Relaxed structures: Cs2CoSe2

Biaxial strain was applied to Cs2CoSe2 in the (100) plane. Positive strain is tensile. The atoms and the rest of the lattice relaxed, so that the only stress is the imposed one.

Cs2CoSe2 (Ibam), spin-polarized, not the ground state, relaxed in PBEsol:
{"group": "Ibam", "cell": {"a": 7.316, "b": 14.129, "c": 6.46}, "sites": [["Co", "4a", 0, 0, 0.25], ["Cs", "8j", 0.1713, 0.353, 0], ["Se", "8j", 0.1652, 0.0919, 0]]}

Cs2CoSe2 (Ibam), -1.6% biaxial strain in the (100) plane, spin-polarized, not the ground state, relaxed in PBEsol:
{"group": "Ibam", "cell": {"a": 7.446, "b": 13.902, "c": 6.356}, "sites": [["Co", "4a", 0, 0, 0.25], ["Cs", "8j", 0.1681, 0.3532, 0], ["Se", "8j", 0.1674, 0.0929, 0]]}

Cs2CoSe2 (Ibam), -0.8% biaxial strain in the (100) plane, spin-polarized, not the ground state, relaxed in PBEsol:
{"group": "Ibam", "cell": {"a": 7.391, "b": 14.015, "c": 6.408}, "sites": [["Co", "4a", 0, 0, 0.25], ["Cs", "8j", 0.1702, 0.3529, 0], ["Se", "8j", 0.1678, 0.0917, 0]]}

Cs2CoSe2 (Ibam), +0.8% biaxial strain in the (100) plane, spin-polarized, not the ground state, relaxed in PBEsol:
{"group": "Ibam", "cell": {"a": 7.269, "b": 14.241, "c": 6.511}, "sites": [["Co", "4a", 0, 0, 0.25], ["Cs", "8j", 0.1727, 0.353, 0], ["Se", "8j", 0.1653, 0.0912, 0]]}

Cs2CoSe2 (Ibam), +1.6% biaxial strain in the (100) plane, spin-polarized, not the ground state, relaxed in PBEsol:
{"group": "Ibam", "cell": {"a": 7.225, "b": 14.354, "c": 6.563}, "sites": [["Co", "4a", 0, 0, 0.25], ["Cs", "8j", 0.1739, 0.3531, 0], ["Se", "8j", 0.1655, 0.0904, 0]]}

Cs2CoSe2 (Ibam), +1.6% biaxial strain in the (100) plane, other dimensions held, spin-polarized, not the ground state, relaxed in PBEsol:
{"group": "Ibam", "cell": {"a": 7.316, "b": 14.354, "c": 6.563}, "sites": [["Co", "4a", 0, 0, 0.25], ["Cs", "8j", 0.175, 0.3538, 0], ["Se", "8j", 0.1639, 0.0904, 0]]}
